Crystal record: HfZrCl8 (P-1)

This crystal was built from ZrCl4 (P2/c) by making a 2 + 2 superlattice of Zr and Hf (001) planes.

The geometry is from r2SCAN+D3(BJ) (VASP, 450 eV cutoff) under symmetry constraints. Single-point runs followed with the hybrid HSE06@PBE (GPAW). Values from PBE+D3(BJ) (VASP) follow a separate relaxation.

Computing times, on virtual CPUs of a shared server
Method | k-points | One run
r2SCAN+D3(BJ) (VASP) | 4×3×2 | not given
r2SCAN+D3(BJ) (GPAW) | 4×3×2 | 24 min on 8 CPUs
PBE+D3(BJ) (VASP) | 4×3×2 | not given
GLLB-SC (GPAW) | 4×3×2 | 2.6 min on 8 CPUs
HSE06@PBE (GPAW) | 2×2×1 | 3.3 min on 4 CPUs
One run is the wall time to compute the 20-atom cell from scratch, at fixed geometry with those k-points, plus any analysis of its bands, orbitals and charges, which differs between methods.

data_HfZrCl8
_symmetry_space_group_name_H-M 'P-1'
_symmetry_Int_Tables_number 2
_cell_length_a 6.3
_cell_length_b 7.335
_cell_length_c 11.928
_cell_angle_alpha 89.98
_cell_angle_beta 79.07
_cell_angle_gamma 89.99
loop_
_atom_site_label
_atom_site_fract_x
_atom_site_fract_y
_atom_site_fract_z
Cl1 0.7336 0.6316 0.0083
Cl2 0.2368 0.6361 0.5089
Cl3 0.9791 0.1091 0.2504
Cl4 0.4817 0.1089 0.747
Cl5 0.768 0.1088 0.0012
Cl6 0.2712 0.1094 0.5013
Cl7 0.4871 0.3637 0.2596
Cl8 0.0164 0.6311 0.2425
Hf1 0.6255 0.1628 0.3753
Zr1 0.1245 0.1679 0.8746

Hf has 6 Cl at 2.30 to 2.63 Å; Zr has 6 Cl at 2.32 to 2.67 Å.

Method | Band gap (eV) | Formation energy (eV/atom) | Volume per atom (Å³)
r2SCAN+D3(BJ) | 3.99 | −2.148 | 27.06
HSE06@PBE | 5.22 | n/a | n/a
PBE+D3(BJ) | 3.61 | −1.934 | 27.41

In r2SCAN+D3(BJ) the gap is nearly direct in this ordered cell; the valence edge is mainly Cl p; the conduction edge is mainly Zr d.

At 0 K, the machine-learned potential MACE-MPA-0+D3(BJ) finds no imaginary vibration in a supercell of 80 atoms.